Relaxed structures: MgCu2SiSTe3

In MgCu2SiSTe3, every S atom was replaced by O or Se. Each began in the structure of MgCu2SiSTe3, and the atoms and the lattice relaxed within its symmetry.

MgCu2SiSTe3 (Cm), relaxed in LDA (our DFT code):
{"group": "Cm", "cell": {"a": 8.3, "b": 8.276, "c": 6.872, "beta": 125.88}, "sites": [["Cu", "4b", 0.0003, 0.225, 0.0001], ["Mg", "2a", 0.0469, 0.5, 0.5571], ["S", "2a", 0.4104, 0.5, 0.7808], ["Si", "2a", 0.4941, 0.5, 0.5334], ["Te", "2a", 0.37, 0, 0.7993], ["Te", "4b", 0.3726, 0.262, 0.2545]]}

MgCu2SiOTe3 (Cm), relaxed in PBEsol (VASP):
{"group": "Cm", "cell": {"a": 8.347, "b": 8.077, "c": 6.515, "beta": 127.5}, "sites": [["Cu", "4b", 0.4946, 0.291, 0.988], ["Mg", "2a", 0.1149, 0.5, 0.6251], ["O", "2a", 0.3953, 0.5, 0.7335], ["Si", "2a", 0.4732, 0.5, 0.5501], ["Te", "2a", 0.3536, 0, 0.7854], ["Te", "4b", 0.3705, 0.2525, 0.2549]]}

MgCu2SiOTe3 (Cm), relaxed in r2SCAN (our DFT code):
{"group": "Cm", "cell": {"a": 8.287, "b": 8.144, "c": 6.644, "beta": 126.56}, "sites": [["Cu", "4b", 0.496, 0.2871, 0.9937], ["Mg", "2a", 0.1068, 0.5, 0.6044], ["O", "2a", 0.3926, 0.5, 0.7263], ["Si", "2a", 0.4748, 0.5, 0.5523], ["Te", "2a", 0.3548, 0, 0.7856], ["Te", "4b", 0.3731, 0.2563, 0.2619]]}

MgCu2SiOTe3 (Cm), relaxed in LDA (our DFT code):
{"group": "Cm", "cell": {"a": 8.256, "b": 7.967, "c": 6.451, "beta": 127.57}, "sites": [["Cu", "4b", 0.4927, 0.293, 0.9869], ["Mg", "2a", 0.1167, 0.5, 0.6272], ["O", "2a", 0.3977, 0.5, 0.7366], ["Si", "2a", 0.4735, 0.5, 0.5501], ["Te", "2a", 0.355, 0, 0.7844], ["Te", "4b", 0.3695, 0.2512, 0.2539]]}

MgCu2SiSeTe3 (Cm), relaxed in PBEsol (VASP):
{"group": "Cm", "cell": {"a": 8.488, "b": 8.487, "c": 7.073, "beta": 126.04}, "sites": [["Cu", "4b", 0.0048, 0.2377, 0.0107], ["Mg", "2a", 0.0314, 0.5, 0.5424], ["Se", "2a", 0.4098, 0.5, 0.7844], ["Si", "2a", 0.4991, 0.5, 0.5282], ["Te", "2a", 0.3704, 0, 0.795], ["Te", "4b", 0.3734, 0.2651, 0.2542]]}

MgCu2SiSeTe3 (Cm), relaxed in LDA (our DFT code):
{"group": "Cm", "cell": {"a": 8.394, "b": 8.386, "c": 7.002, "beta": 126.01}, "sites": [["Cu", "4b", 0.0045, 0.2376, 0.0106], ["Mg", "2a", 0.0318, 0.5, 0.5424], ["Se", "2a", 0.4101, 0.5, 0.7861], ["Si", "2a", 0.4991, 0.5, 0.5282], ["Te", "2a", 0.3716, 0, 0.7952], ["Te", "4b", 0.3728, 0.2643, 0.2533]]}

MgCu2SiSeTe3 (Cm), held on the lattice of MgCu2SiSTe3, relaxed in HSE06 (our DFT code):
{"group": "Cm", "cell": {"a": 8.417, "b": 8.471, "c": 7.02, "beta": 125.59}, "sites": [["Cu", "4b", 0.005, 0.2373, 0.01], ["Mg", "2a", 0.0304, 0.5, 0.5406], ["Se", "2a", 0.4064, 0.5, 0.7773], ["Si", "2a", 0.0003, 0, 0.5283], ["Te", "2a", 0.3671, 0, 0.7901], ["Te", "4b", 0.3766, 0.2661, 0.2618]]}

MgCu2SiSeTe3 (Cm), held on the lattice of MgCu2SiSTe3, relaxed in PBEsol (VASP):
{"group": "Cm", "cell": {"a": 8.39, "b": 8.377, "c": 6.938, "beta": 125.91}, "sites": [["Cu", "4b", 0.005, 0.2379, 0.0102], ["Mg", "2a", 0.0338, 0.5, 0.5449], ["Se", "2a", 0.4095, 0.5, 0.7856], ["Si", "2a", 0.4988, 0.5, 0.5272], ["Te", "2a", 0.3699, 0, 0.7938], ["Te", "4b", 0.3726, 0.2634, 0.254]]}

MgCu2SiSeTe3 (Cm), held on the lattice of MgCu2SiSTe3, relaxed in r2SCAN (our DFT code):
{"group": "Cm", "cell": {"a": 8.411, "b": 8.425, "c": 7.002, "beta": 125.71}, "sites": [["Cu", "4b", 0.0044, 0.238, 0.0105], ["Mg", "2a", 0.0329, 0.5, 0.5424], ["Se", "2a", 0.4083, 0.5, 0.7818], ["Si", "2a", 0.4998, 0.5, 0.5281], ["Te", "2a", 0.3692, 0, 0.7906], ["Te", "4b", 0.3741, 0.2645, 0.2579]]}

MgCu2SiSeTe3 (Cm), held on the lattice of MgCu2SiSTe3, relaxed in LDA (our DFT code):
{"group": "Cm", "cell": {"a": 8.299, "b": 8.276, "c": 6.871, "beta": 125.87}, "sites": [["Cu", "4b", 0.0044, 0.2381, 0.0103], ["Mg", "2a", 0.0347, 0.5, 0.5448], ["Se", "2a", 0.4102, 0.5, 0.7873], ["Si", "2a", 0.4989, 0.5, 0.5273], ["Te", "2a", 0.371, 0, 0.7932], ["Te", "4b", 0.3718, 0.2627, 0.2533]]}
